Crystal record: Ca3MnO4 (P4/mmm)

Ca3MnO4 was modelled from Ca3CdO4 (P4/mmm) by replacing Cd by Mn.

How was it computed?
Structure relaxed by PBEsol in a DFT program. Relaxed separately: the machine-learned potential SevenNet-l3i5 and r2SCAN+rVV10.

Computing times, on virtual CPUs of a shared Intel Xeon (Granite Rapids) server
Method | k-points | One run
PBEsol | 7×7×3 | 40 s on 1 CPU
r2SCAN+rVV10 | 7×7×3 | 2 min on 2 CPUs
SevenNet-l3i5 | n/a | 1.6 s on 1 CPU
One run is the wall time to compute the 8-atom cell from scratch, at fixed geometry with those k-points, plus any analysis of its bands, orbitals and charges, which differs between methods.

The formation energy's elemental references include antiferromagnetic fcc Mn. Bulk Ca3MnO4 was computed with parallel spins. At its relaxed geometry under PBEsol, the lower of two antiparallel starts ends about 80 meV per magnetic atom lower, so the moment, gap and stability given are not the ground state's.

Where are the atoms?
The crystal is tetragonal (P4/mmm). Its primitive cell in extended XYZ format, in Å:
8
Lattice="3.3281 0 0 0 3.3281 0 0 0 9.2682" pbc="T T T"
O 0 0 2.206
O 1.664 1.664 0
O 0 0 7.063
O 1.664 1.664 4.634
Ca 1.664 1.664 7.043
Ca 0 0 4.634
Ca 1.664 1.664 2.225
Mn 0 0 0

Ca has 6 O at 2.23 to 2.43 Å; Mn has 6 O at 2.21 to 2.35 Å.

What is known of its stability?
At 0 K, PBEsol finds it unstable in this magnetic order.

What does the calculation predict?
Property | PBEsol | SevenNet-l3i5 | r2SCAN+rVV10
Band gap (eV) | 0.30 | n/a | 1.48
Formation energy (eV/atom) | −2.554 | n/a | −2.915
Spin moment per atom (μB) | 0.62 | n/a | 0.62
Volume per atom (Å³) | 12.83 | 13.48 | 12.94
Bulk modulus (GPa) | 122 | 111 | n/a
Harmonic-mean electron mass (m_e) | 0.857 | n/a | 0.803
Harmonic-mean hole mass (m_e) | 0.87 | n/a | 0.88

In PBEsol the valence edge is mainly Mn d and O p; the conduction edge is mainly Mn d.